Relaxed structures: VSnPtSe6

Sheets with different numbers of (001) layers were taken from layered VSnPtSe6, stacked as in the bulk. Indices refer to the conventional cell of the ordered crystal (Cm). Each sheet stands free in vacuum, and its atoms and in-plane lattice relaxed.

VSnPtSe6 (Cm), spin-polarized, relaxed in r2SCAN+D3(BJ):
{"group": "Cm", "cell": {"a": 19.484, "b": 3.695, "c": 5.612, "beta": 90.84}, "sites": [["Pt", "2a", 0.3322, 0, 0.002], ["Se", "2a", 0.061, 0.5, 0.7287], ["Se", "2a", 0.12, 0, 0.2565], ["Se", "2a", 0.2233, 0, 0.749], ["Se", "2a", 0.2774, 0.5, 0.2365], ["Se", "2a", 0.381, 0.5, 0.758], ["Se", "2a", 0.4359, 0, 0.2707], ["Sn", "2a", 0.0018, 0, 0.0073], ["V", "2a", 0.1674, 0.5, 0.9914]]}

VSnPtSe6 (Cm), spin-polarized, relaxed in rVV10:
{"group": "Cm", "cell": {"a": 19.965, "b": 3.767, "c": 5.609, "beta": 91.33}, "sites": [["Pt", "2a", 0.3318, 0, 0.0019], ["Se", "2a", 0.0635, 0.5, 0.7255], ["Se", "2a", 0.1222, 0, 0.2574], ["Se", "2a", 0.2226, 0, 0.7427], ["Se", "2a", 0.276, 0.5, 0.2395], ["Se", "2a", 0.3802, 0.5, 0.7521], ["Se", "2a", 0.4349, 0, 0.2818], ["Sn", "2a", 0.0014, 0, 0.0132], ["V", "2a", 0.1674, 0.5, 0.9859]]}

A sheet of VSnPtSe6 (Cm), 1 layer, spin-polarized, unstable to distortion according to a learned potential, relaxed in r2SCAN+D3(BJ):
9
Lattice="3.6775 0 0 -1.8387 9.2373 0 0 0 16.1206" pbc="T T F"
Se 1.839 1.15 6.46
Se 0 4.011 6.464
Se 1.839 6.921 6.658
Sn 0 0.061 8.006
V 1.839 3.386 8.058
Pt 0 5.971 8.082
Se 0 2.25 9.458
Se 0 8.041 9.537
Se 1.839 5.157 9.639

A sheet of VSnPtSe6 (Cm), 1 layer, spin-polarized, unstable to distortion according to a learned potential, relaxed in rVV10:
9
Lattice="3.7348 0 0 -1.8674 9.4335 0 0 0 16.1206" pbc="T T F"
Se 1.867 1.213 6.44
Se 0 4.078 6.445
Se 1.867 7.068 6.617
Sn 0 0.056 8.003
V 1.867 3.462 8.06
Pt 0 6.097 8.081
Se 0 2.313 9.476
Se 0 8.198 9.574
Se 1.867 5.249 9.668

A sheet of VSnPtSe6 (Cm), 2 layers, spin-polarized, relaxed in r2SCAN+D3(BJ):
18
Lattice="3.6629 0 0 -1.8315 9.4911 0 0 0 21.7368" pbc="T T F"
Se 0 4.23 6.304
Se 1.831 1.139 6.356
Se 1.831 7.2 6.51
V 1.831 3.274 7.733
Pt 0 6.209 7.906
Sn 1.831 9.488 7.946
Se 0 2.272 9.289
Se 1.831 5.199 9.305
Se 0 8.196 9.44
Se 1.831 1.071 12.319
Se 0 4.176 12.266
Se 1.831 7.144 12.491
V 1.831 3.2 13.661
Pt 0 6.149 13.876
Sn 1.831 9.425 13.933
Se 0 2.216 15.254
Se 1.831 5.111 15.27
Se 0 8.125 15.411

A sheet of VSnPtSe6 (Cm), 2 layers, spin-polarized, relaxed in rVV10:
18
Lattice="3.7415 0 0 -1.8708 9.745 0 0 0 21.7368" pbc="T T F"
Se 1.871 1.228 6.401
Se 0 4.379 6.361
Se 1.871 7.43 6.568
V 1.871 3.344 7.736
Pt 0 6.414 7.986
Sn 0 0.013 8.055
Se 0 2.387 9.347
Se 1.871 5.318 9.353
Se 0 8.418 9.576
Se 1.871 1.131 12.233
Se 0 4.253 12.197
Se 1.871 7.327 12.395
V 1.871 3.23 13.569
Pt 0 6.303 13.798
Sn 1.871 9.653 13.915
Se 0 2.281 15.202
Se 1.871 5.191 15.188
Se 0 8.289 15.392
